Relaxed structures: HfSnPtS6

In HfSnPtS6, every S atom was replaced by Se or Te. Each began in the structure of HfSnPtS6, and the atoms and the lattice relaxed within its symmetry.

HfSnPtS6 (P3m1), relaxed in rev-vdW-DF2 (VASP):
{"group": "P3m1", "cell": {"a": 3.62, "c": 16.795}, "sites": [["Hf", "1a", 0, 0, 0.6579], ["Pt", "1a", 0, 0, 0.3335], ["S", "1b", "1/3", "2/3", 0.0983], ["S", "1b", "1/3", "2/3", 0.4052], ["S", "1b", "1/3", "2/3", 0.7443], ["S", "1c", "2/3", "1/3", 0.262], ["S", "1c", "2/3", "1/3", 0.5714], ["S", "1c", "2/3", "1/3", 0.9188], ["Sn", "1a", 0, 0, 0.0085]]}

HfSnPtS6 (P3m1), relaxed in vdW-DF3-opt2 (Quantum ESPRESSO):
{"group": "P3m1", "cell": {"a": 3.619, "c": 16.71}, "sites": [["Hf", "1a", 0, 0, 0.6579], ["Pt", "1a", 0, 0, 0.3332], ["S", "1b", "1/3", "2/3", 0.0988], ["S", "1b", "1/3", "2/3", 0.4052], ["S", "1b", "1/3", "2/3", 0.7449], ["S", "1c", "2/3", "1/3", 0.2614], ["S", "1c", "2/3", "1/3", 0.5709], ["S", "1c", "2/3", "1/3", 0.9189], ["Sn", "1a", 0, 0, 0.0088]]}

HfSnPtSe6 (P3m1), relaxed in r2SCAN+D3(BJ) (VASP):
{"group": "P3m1", "cell": {"a": 3.757, "c": 17.867}, "sites": [["Hf", "1a", 0, 0, 0.6583], ["Pt", "1a", 0, 0, 0.3336], ["Se", "1b", "1/3", "2/3", 0.0976], ["Se", "1b", "1/3", "2/3", 0.4053], ["Se", "1b", "1/3", "2/3", 0.745], ["Se", "1c", "2/3", "1/3", 0.2618], ["Se", "1c", "2/3", "1/3", 0.5715], ["Se", "1c", "2/3", "1/3", 0.9188], ["Sn", "1a", 0, 0, 0.0081]]}

HfSnPtSe6 (P3m1), relaxed in rev-vdW-DF2 (VASP):
{"group": "P3m1", "cell": {"a": 3.783, "c": 17.503}, "sites": [["Hf", "1a", 0, 0, 0.6573], ["Pt", "1a", 0, 0, 0.3319], ["Se", "1b", "1/3", "2/3", 0.104], ["Se", "1b", "1/3", "2/3", 0.4057], ["Se", "1b", "1/3", "2/3", 0.7465], ["Se", "1c", "2/3", "1/3", 0.2582], ["Se", "1c", "2/3", "1/3", 0.5679], ["Se", "1c", "2/3", "1/3", 0.9179], ["Sn", "1a", 0, 0, 0.0107]]}

HfSnPtSe6 (P3m1), relaxed in vdW-DF3-opt2 (Quantum ESPRESSO):
{"group": "P3m1", "cell": {"a": 3.772, "c": 17.598}, "sites": [["Hf", "1a", 0, 0, 0.6578], ["Pt", "1a", 0, 0, 0.3323], ["Se", "1b", "1/3", "2/3", 0.1016], ["Se", "1b", "1/3", "2/3", 0.4052], ["Se", "1b", "1/3", "2/3", 0.7461], ["Se", "1c", "2/3", "1/3", 0.2595], ["Se", "1c", "2/3", "1/3", 0.5693], ["Se", "1c", "2/3", "1/3", 0.9185], ["Sn", "1a", 0, 0, 0.0099]]}

HfSnPtTe6 (P3m1), relaxed in rev-vdW-DF2 (VASP):
{"group": "P3m1", "cell": {"a": 4.067, "c": 18.337}, "sites": [["Hf", "1a", 0, 0, 0.6549], ["Pt", "1a", 0, 0, 0.329], ["Sn", "1a", 0, 0, 0.0154], ["Te", "1b", "1/3", "2/3", 0.1173], ["Te", "1b", "1/3", "2/3", 0.4024], ["Te", "1b", "1/3", "2/3", 0.7479], ["Te", "1c", "2/3", "1/3", 0.2543], ["Te", "1c", "2/3", "1/3", 0.5605], ["Te", "1c", "2/3", "1/3", 0.9184]]}

HfSnPtTe6 (P3m1), relaxed in vdW-DF3-opt2 (Quantum ESPRESSO):
{"group": "P3m1", "cell": {"a": 4.066, "c": 18.401}, "sites": [["Hf", "1a", 0, 0, 0.6551], ["Pt", "1a", 0, 0, 0.3286], ["Sn", "1a", 0, 0, 0.0155], ["Te", "1b", "1/3", "2/3", 0.1157], ["Te", "1b", "1/3", "2/3", 0.4018], ["Te", "1b", "1/3", "2/3", 0.7474], ["Te", "1c", "2/3", "1/3", 0.2546], ["Te", "1c", "2/3", "1/3", 0.5615], ["Te", "1c", "2/3", "1/3", 0.9198]]}

HfSnPtSe6 (P3m1), held on the lattice of HfSnPtS6, relaxed in r2SCAN+D3(BJ) (VASP):
{"group": "P3m1", "cell": {"a": 3.603, "c": 17.006}, "sites": [["Hf", "1a", 0, 0, 0.659], ["Pt", "1a", 0, 0, 0.3339], ["Se", "1b", "1/3", "2/3", 0.103], ["Se", "1b", "1/3", "2/3", 0.4127], ["Se", "1b", "1/3", "2/3", 0.7527], ["Se", "1c", "2/3", "1/3", 0.2549], ["Se", "1c", "2/3", "1/3", 0.5651], ["Se", "1c", "2/3", "1/3", 0.9117], ["Sn", "1a", 0, 0, 0.0071]]}

HfSnPtSe6 (P3m1), held on the lattice of HfSnPtS6, relaxed in rev-vdW-DF2 (VASP):
{"group": "P3m1", "cell": {"a": 3.62, "c": 16.793}, "sites": [["Hf", "1a", 0, 0, 0.6585], ["Pt", "1a", 0, 0, 0.3336], ["Se", "1b", "1/3", "2/3", 0.1073], ["Se", "1b", "1/3", "2/3", 0.4143], ["Se", "1b", "1/3", "2/3", 0.7543], ["Se", "1c", "2/3", "1/3", 0.2526], ["Se", "1c", "2/3", "1/3", 0.562], ["Se", "1c", "2/3", "1/3", 0.9096], ["Sn", "1a", 0, 0, 0.0078]]}

HfSnPtSe6 (P3m1), held on the lattice of HfSnPtS6, relaxed in vdW-DF3-opt2 (Quantum ESPRESSO):
{"group": "P3m1", "cell": {"a": 3.619, "c": 16.709}, "sites": [["Hf", "1a", 0, 0, 0.6586], ["Pt", "1a", 0, 0, 0.3334], ["Se", "1b", "1/3", "2/3", 0.1065], ["Se", "1b", "1/3", "2/3", 0.4135], ["Se", "1b", "1/3", "2/3", 0.7542], ["Se", "1c", "2/3", "1/3", 0.253], ["Se", "1c", "2/3", "1/3", 0.5624], ["Se", "1c", "2/3", "1/3", 0.9104], ["Sn", "1a", 0, 0, 0.008]]}
